Trigonal Ga4PbSi from first principles

Ga4PbSi was built from In4PbSi (R3m; itself made from Li2Si by substitution) by replacing In by Ga.

How was it computed?
The geometry is from PBEsol (VASP, 450 eV cutoff) under symmetry constraints. Values from the machine-learned potential MACE-MPA-0 follow a separate relaxation.

Computing times, on virtual CPUs of a shared server
Method | k-points | One run
PBEsol (VASP) | 11×11×11 | 3.5 min on 2 CPUs
r2SCAN+rVV10 (VASP) | 11×11×11 | 5.4 min on 4 CPUs
MACE-MPA-0 | n/a | under 1 s on 1 CPU
One run is the wall time to compute the 6-atom cell from scratch, at fixed geometry with those k-points, plus any analysis of its bands, orbitals and charges, which differs between methods.

The density of states is a broadened average over interpolated bands, and can be 20% or more from the value at the Fermi level itself.

What does the calculation predict?
Method | Formation energy (eV/atom) | Volume per atom (Å³) | Bulk modulus (GPa) | Density of states at E_F (states/eV per atom)
PBEsol | 0.137 | 20.77 | n/a | 0.43
MACE-MPA-0 | 0.133 | 22.00 | 40 | n/a

It has no band gap in PBEsol.

What is known of its stability?
At 0 K, MACE-MPA-0 finds a vibration that is very soft or unstable. In PBEsol it is unstable against its elements.

Where are the atoms?
The crystal is trigonal (R3m). Its primitive cell in POSCAR format:
Ga4PbSi
1.0
-3.8959 0 0
1.9479 -3.3739 0
1.9479 1.1246 9.4803
Si Ga Pb
1 4 1
Direct
0.1703 0.0851 0.2554
0.3072 0.6536 0.9608
0.7426 0.3713 0.1139
0.3586 0.1793 0.5379
0.5914 0.7957 0.3871
0.8299 0.915 0.7449